Relaxed structures: LiNbO3

In LiNbO3, every Li atom was replaced by K or Cu. Each began in the structure of LiNbO3, and the atoms and the lattice relaxed within its symmetry.

LiNbO3 (R-3c), unstable to distortion according to a learned potential, relaxed in vdW-DF-C09 (SIESTA):
{"group": "R-3c", "cell": {"a": 5.214, "c": 13.613}, "sites": [["Li", "6a", 0, 0, 0.25], ["Nb", "6b", 0, 0, 0], ["O", "18e", 0, 0.3794, 0.25]]}

CuNbO3 (R-3c), relaxed in vdW-DF-C09 (SIESTA):
{"group": "R-3c", "cell": {"a": 5.19, "c": 14.149}, "sites": [["Cu", "6a", 0, 0, 0.25], ["Nb", "6b", 0, 0, 0], ["O", "18e", 0, 0.3803, 0.25]]}
